Computed properties of VMn5Co4 (P4/mmm)

This crystal was built from VFe5Co4 (P4/mmm; itself made from CoFe by substitution) by replacing Fe by Mn.

VASP relaxed the cell in PBEsol, with PBE PAW potentials (V_sv, Mn_pv, Co), a 500 eV cutoff, Gaussian smearing of 0.1 eV. A copy was also relaxed with the machine-learned potential PET-OMat-S.

Computing times, on virtual CPUs of a shared server
Method | k-points | One run
PBEsol (VASP) | 11×11×2 | 3 min on 12 CPUs
PET-OMat-S | n/a | under 1 s on 1 CPU
One run is the wall time to compute the 10-atom cell from scratch, at fixed geometry with those k-points, plus any analysis of its bands, orbitals and charges, which differs between methods.

The formation energy's elemental references include antiferromagnetic fcc Mn. Bulk VMn5Co4 was computed with parallel spins. At its relaxed geometry under PBEsol, one antiparallel start ends about 75 meV per magnetic atom higher, and no other order was tried.

{"space_group": "P4/mmm (No. 123)", "abc_angstrom": [2.831, 2.831, 13.94], "angles": [90, 90, 90], "sites": [["V", "1d", 0.5, 0.5, 0.5], ["Mn", "2g", 0, 0, 0.1999], ["Mn", "1a", 0, 0, 0], ["Mn", "2g", 0, 0, 0.3998], ["Co", "2h", 0.5, 0.5, 0.1004], ["Co", "2h", 0.5, 0.5, 0.2981]]}

Formation energy (eV/atom): PET-OMat-S gives −0.074
Volume per atom (Å³): PET-OMat-S gives 11.76
Bulk modulus (GPa): PET-OMat-S gives 171

At 0 K, PET-OMat-S finds no imaginary vibration in a supercell of 40 atoms.